Relaxed structures: MoPAs

A uniaxial stress strained MoPAs along [100]. Positive strain is tensile. Indices refer to the conventional cell of the ordered crystal (Cmc21). The atoms and the rest of the lattice relaxed, so that the only stress is the imposed one.

MoPAs (Cmc21), +1.2% uniaxial strain along [100], relaxed in r2SCAN (VASP):
{"group": "Cmc2_1", "cell": {"a": 3.241, "b": 11.491, "c": 5.136}, "sites": [["As", "4a", 0, 0.2009, 0.2003], ["Mo", "4a", 0, 0.4118, 0.0081], ["P", "4a", 0, 0.0649, 0.8746]]}

MoPAs (Cmc21), +1.2% uniaxial strain along [100], relaxed in PBE (VASP):
{"group": "Cmc2_1", "cell": {"a": 3.243, "b": 11.537, "c": 5.156}, "sites": [["As", "4a", 0, 0.2022, 0.2012], ["Mo", "4a", 0, 0.4123, 0.008], ["P", "4a", 0, 0.0649, 0.8739]]}

MoPAs (Cmc21), +2.4% uniaxial strain along [100], relaxed in r2SCAN (VASP):
{"group": "Cmc2_1", "cell": {"a": 3.28, "b": 11.469, "c": 5.118}, "sites": [["As", "4a", 0, 0.2009, 0.201], ["Mo", "4a", 0, 0.4121, 0.008], ["P", "4a", 0, 0.0649, 0.874]]}

MoPAs (Cmc21), +2.4% uniaxial strain along [100], relaxed in PBE (VASP):
{"group": "Cmc2_1", "cell": {"a": 3.282, "b": 11.515, "c": 5.137}, "sites": [["As", "4a", 0, 0.2022, 0.2019], ["Mo", "4a", 0, 0.4126, 0.0079], ["P", "4a", 0, 0.0649, 0.8732]]}

MoPAs (Cmc21), +3.6% uniaxial strain along [100], relaxed in r2SCAN (VASP):
{"group": "Cmc2_1", "cell": {"a": 3.318, "b": 11.446, "c": 5.1}, "sites": [["As", "4a", 0, 0.2009, 0.2017], ["Mo", "4a", 0, 0.4123, 0.008], ["P", "4a", 0, 0.0649, 0.8733]]}

MoPAs (Cmc21), +3.6% uniaxial strain along [100], relaxed in PBE (VASP):
{"group": "Cmc2_1", "cell": {"a": 3.32, "b": 11.492, "c": 5.118}, "sites": [["As", "4a", 0, 0.2023, 0.2027], ["Mo", "4a", 0, 0.4129, 0.0078], ["P", "4a", 0, 0.0649, 0.8725]]}

MoPAs (Cmc21), +3.6% uniaxial strain along [100], other dimensions held, relaxed in r2SCAN (VASP):
{"group": "Cmc2_1", "cell": {"a": 3.318, "b": 11.514, "c": 5.155}, "sites": [["As", "4a", 0, 0.2001, 0.2011], ["Mo", "4a", 0, 0.4122, 0.0084], ["P", "4a", 0, 0.0644, 0.8735]]}

MoPAs (Cmc21), +3.6% uniaxial strain along [100], other dimensions held, relaxed in PBE (VASP):
{"group": "Cmc2_1", "cell": {"a": 3.32, "b": 11.56, "c": 5.176}, "sites": [["As", "4a", 0, 0.2014, 0.202], ["Mo", "4a", 0, 0.4127, 0.0084], ["P", "4a", 0, 0.0644, 0.8726]]}
